Crystal record: PtTiCuAl (P42/mmc)

PtTiCuAl was modelled from PtAgCuAl (P42/mmc; itself made from Pt2CuAl by substitution) by replacing Ag by Ti.

The geometry is from PBEsol (420 eV cutoff) under symmetry constraints. Values from the hybrid HSE06 and r2SCAN follow a separate relaxation.

Computing times, on virtual CPUs of a shared Intel Xeon server
Method | k-points | One run
PBEsol | 9×9×5 | 90 s on 1 CPU
r2SCAN | 9×9×5 | 2.4 min on 1 CPU
HISS | 7×7×4 | 1.8 min on 6 CPUs
HSE06 | 7×7×4 | 1.7 min on 6 CPUs
PBEsol+DMFT (w2dynamics) | 10×10×6 | not given
One run is the wall time to compute the 8-atom cell from scratch, at fixed geometry with those k-points, plus any analysis of its bands, orbitals and charges, which differs between methods. DMFT's k-points and times are for primitive cells, which can have fewer atoms, and one run covers its bands and all the iterations of its loop.

A machine-learned potential finds that this structure, once disturbed, distorts and gains at least 67 meV per atom. HSE06 tends to make a metal's bands too wide and its moments too large, so a GGA is often nearer to measurement. The density of states is a broadened average over interpolated bands, and can be 20% or more from the value at the Fermi level itself. Bulk PtTiCuAl was computed with parallel spins. At its relaxed geometry under PBEsol, the lower of two antiparallel starts ends within 15 meV per magnetic atom, so the true order is left open.

The crystal is tetragonal (P42/mmc). Its primitive cell in fractional coordinates:
a, b, c = 4.124, 4.124, 6.559 Å; α, β, γ = 90°, 90°, 90°
Al 0 0 0.75
Al 0 0 0.25
Cu 0.5 0.5 0.75
Cu 0.5 0.5 0.25
Ti 0.5 0 0
Ti 0 0.5 0.5
Pt 0 0.5 0
Pt 0.5 0 0.5

Formation energy (eV/atom): PBEsol gives −0.545, r2SCAN gives −0.598
Spin moment per atom (μB): PBEsol gives 0.16, HSE06 gives 0.25, r2SCAN gives 0.21
Volume per atom (Å³): PBEsol gives 13.94, r2SCAN gives 14.14
Bulk modulus (GPa): PBEsol gives 174
Density of states at E_F (states/eV per atom): PBEsol gives 0.58, HSE06 gives 0.34, r2SCAN gives 0.42

It has no band gap in PBEsol, and the states at the Fermi level are mainly Ti d. It has none in HISS or HSE06 either. The machine-learned potential SevenNet-0 has no result, as it relaxes the crystal to another structure. Dynamical mean-field theory (PBEsol+DMFT in w2dynamics; U = 3.7 eV and J = 0.57 eV on Ti d) describes the paramagnet at 600 K. Such results depend on U and J. The paramagnet is a metal whose quasiparticles are damped, so its mass enhancement is rough. It has a mass enhancement of 1.7 and no large unscreened d moment.

At 0 K, PBEsol finds it unstable, with imaginary vibration at the zone centre (down to 35i cm⁻¹), though HSE06 finds no imaginary vibration at the zone centre.